Relaxed structures: Ba2ZnSeO6

A uniaxial stress strained Ba2ZnSeO6 along [001]. Positive strain is tensile. Indices refer to the conventional cell of the ordered crystal (Fm-3m). The atoms and the rest of the lattice relaxed, so that the only stress is the imposed one.

Ba2ZnSeO6 (Fm-3m), relaxed in r2SCAN (VASP):
{"group": "Fm-3m", "cell": {"a": 7.979}, "sites": [["Ba", "8c", 0.25, 0.25, 0.25], ["O", "24e", 0, 0, 0.2694], ["Se", "4b", 0, 0, 0.5], ["Zn", "4a", 0, 0, 0]]}

Ba2ZnSeO6 (Fm-3m), relaxed in BEEF-vdW (VASP):
{"group": "Fm-3m", "cell": {"a": 8.105}, "sites": [["Ba", "8c", 0.25, 0.25, 0.25], ["O", "24e", 0, 0, 0.2688], ["Se", "4b", 0, 0, 0.5], ["Zn", "4a", 0, 0, 0]]}

Ba2ZnSeO6 (Fm-3m), -1.2% uniaxial strain along [001], relaxed in r2SCAN (VASP):
{"group": "I4/mmm", "cell": {"a": 5.673, "c": 7.883}, "sites": [["Ba", "4d", 0, 0.5, 0.25], ["O", "4e", 0, 0, 0.2658], ["O", "8h", 0.2287, 0.2287, 0.5], ["Se", "2b", 0, 0, 0.5], ["Zn", "2a", 0, 0, 0]]}

Ba2ZnSeO6 (Fm-3m), -1.2% uniaxial strain along [001], relaxed in PBEsol (Quantum ESPRESSO):
{"group": "I4/mmm", "cell": {"a": 5.656, "c": 7.86}, "sites": [["Ba", "4d", 0, 0.5, 0.25], ["O", "4e", 0, 0, 0.2643], ["O", "8h", 0.2301, 0.2301, 0.5], ["Se", "2b", 0, 0, 0.5], ["Zn", "2a", 0, 0, 0]]}

Ba2ZnSeO6 (Fm-3m), -1.2% uniaxial strain along [001], relaxed in BEEF-vdW (VASP):
{"group": "I4/mmm", "cell": {"a": 5.765, "c": 8.008}, "sites": [["Ba", "4d", 0, 0.5, 0.25], ["O", "4e", 0, 0, 0.2643], ["O", "8h", 0.2289, 0.2289, 0.5], ["Se", "2b", 0, 0, 0.5], ["Zn", "2a", 0, 0, 0]]}

Ba2ZnSeO6 (Fm-3m), -1.2% uniaxial strain along [001], relaxed in HSE06 (VASP):
{"group": "I4/mmm", "cell": {"a": 5.662, "c": 7.868}, "sites": [["Ba", "4d", 0, 0.5, 0.25], ["O", "4e", 0, 0, 0.2682], ["O", "8h", 0.2267, 0.2267, 0.5], ["Se", "2b", 0, 0, 0.5], ["Zn", "2a", 0, 0, 0]]}

Ba2ZnSeO6 (Fm-3m), +1.2% uniaxial strain along [001], relaxed in r2SCAN (VASP):
{"group": "I4/mmm", "cell": {"a": 5.615, "c": 8.075}, "sites": [["Ba", "4d", 0, 0.5, 0.25], ["O", "4e", 0, 0, 0.2729], ["O", "8h", 0.2321, 0.2321, 0.5], ["Se", "2b", 0, 0, 0.5], ["Zn", "2a", 0, 0, 0]]}

Ba2ZnSeO6 (Fm-3m), +1.2% uniaxial strain along [001], relaxed in PBEsol (Quantum ESPRESSO):
{"group": "I4/mmm", "cell": {"a": 5.599, "c": 8.051}, "sites": [["Ba", "4d", 0, 0.5, 0.25], ["O", "4e", 0, 0, 0.2716], ["O", "8h", 0.2336, 0.2336, 0.5], ["Se", "2b", 0, 0, 0.5], ["Zn", "2a", 0, 0, 0]]}

Ba2ZnSeO6 (Fm-3m), +1.2% uniaxial strain along [001], relaxed in BEEF-vdW (VASP):
{"group": "I4/mmm", "cell": {"a": 5.703, "c": 8.203}, "sites": [["Ba", "4d", 0, 0.5, 0.25], ["O", "4e", 0, 0, 0.2727], ["O", "8h", 0.2331, 0.2331, 0.5], ["Se", "2b", 0, 0, 0.5], ["Zn", "2a", 0, 0, 0]]}

Ba2ZnSeO6 (Fm-3m), +1.2% uniaxial strain along [001], relaxed in HSE06 (VASP):
{"group": "I4/mmm", "cell": {"a": 5.605, "c": 8.059}, "sites": [["Ba", "4d", 0, 0.5, 0.25], ["O", "4e", 0, 0, 0.2749], ["O", "8h", 0.2298, 0.2298, 0.5], ["Se", "2b", 0, 0, 0.5], ["Zn", "2a", 0, 0, 0]]}

Ba2ZnSeO6 (Fm-3m), +2.4% uniaxial strain along [001], relaxed in r2SCAN (VASP) (doubtful):
{"group": "I4/mmm", "cell": {"a": 5.593, "c": 8.17}, "sites": [["Ba", "4d", 0, 0.5, 0.25], ["O", "4e", 0, 0, 0.2761], ["O", "8h", 0.2334, 0.2334, 0.5], ["Se", "2b", 0, 0, 0.5], ["Zn", "2a", 0, 0, 0]]}

Ba2ZnSeO6 (Fm-3m), +2.4% uniaxial strain along [001], relaxed in PBEsol (Quantum ESPRESSO):
{"group": "I4/mmm", "cell": {"a": 5.577, "c": 8.146}, "sites": [["Ba", "4d", 0, 0.5, 0.25], ["O", "4e", 0, 0, 0.2748], ["O", "8h", 0.2348, 0.2348, 0.5], ["Se", "2b", 0, 0, 0.5], ["Zn", "2a", 0, 0, 0]]}

Ba2ZnSeO6 (Fm-3m), +2.4% uniaxial strain along [001], relaxed in BEEF-vdW (VASP):
{"group": "I4/mmm", "cell": {"a": 5.68, "c": 8.3}, "sites": [["Ba", "4d", 0, 0.5, 0.25], ["O", "4e", 0, 0, 0.2761], ["O", "8h", 0.2344, 0.2344, 0.5], ["Se", "2b", 0, 0, 0.5], ["Zn", "2a", 0, 0, 0]]}

Ba2ZnSeO6 (Fm-3m), +2.4% uniaxial strain along [001], relaxed in HSE06 (VASP):
{"group": "I4/mmm", "cell": {"a": 5.581, "c": 8.155}, "sites": [["Ba", "4d", 0, 0.5, 0.25], ["O", "4e", 0, 0, 0.2781], ["O", "8h", 0.2311, 0.2311, 0.5], ["Se", "2b", 0, 0, 0.5], ["Zn", "2a", 0, 0, 0]]}

Ba2ZnSeO6 (Fm-3m), +2.4% uniaxial strain along [001], other dimensions held, relaxed in r2SCAN (VASP):
{"group": "I4/mmm", "cell": {"a": 5.642, "c": 8.17}, "sites": [["Ba", "4d", 0, 0.5, 0.25], ["O", "4e", 0, 0, 0.2753], ["O", "8h", 0.2324, 0.2324, 0.5], ["Se", "2b", 0, 0, 0.5], ["Zn", "2a", 0, 0, 0]]}

Ba2ZnSeO6 (Fm-3m), +2.4% uniaxial strain along [001], other dimensions held, relaxed in PBEsol (Quantum ESPRESSO):
{"group": "I4/mmm", "cell": {"a": 5.625, "c": 8.146}, "sites": [["Ba", "4d", 0, 0.5, 0.25], ["O", "4e", 0, 0, 0.2742], ["O", "8h", 0.2338, 0.2338, 0.5], ["Se", "2b", 0, 0, 0.5], ["Zn", "2a", 0, 0, 0]]}

Ba2ZnSeO6 (Fm-3m), +2.4% uniaxial strain along [001], other dimensions held, relaxed in BEEF-vdW (VASP):
{"group": "I4/mmm", "cell": {"a": 5.731, "c": 8.3}, "sites": [["Ba", "4d", 0, 0.5, 0.25], ["O", "4e", 0, 0, 0.2753], ["O", "8h", 0.2334, 0.2334, 0.5], ["Se", "2b", 0, 0, 0.5], ["Zn", "2a", 0, 0, 0]]}

Ba2ZnSeO6 (Fm-3m), +2.4% uniaxial strain along [001], other dimensions held, relaxed in HSE06 (VASP):
{"group": "I4/mmm", "cell": {"a": 5.631, "c": 8.155}, "sites": [["Ba", "4d", 0, 0.5, 0.25], ["O", "4e", 0, 0, 0.2774], ["O", "8h", 0.2299, 0.2299, 0.5], ["Se", "2b", 0, 0, 0.5], ["Zn", "2a", 0, 0, 0]]}
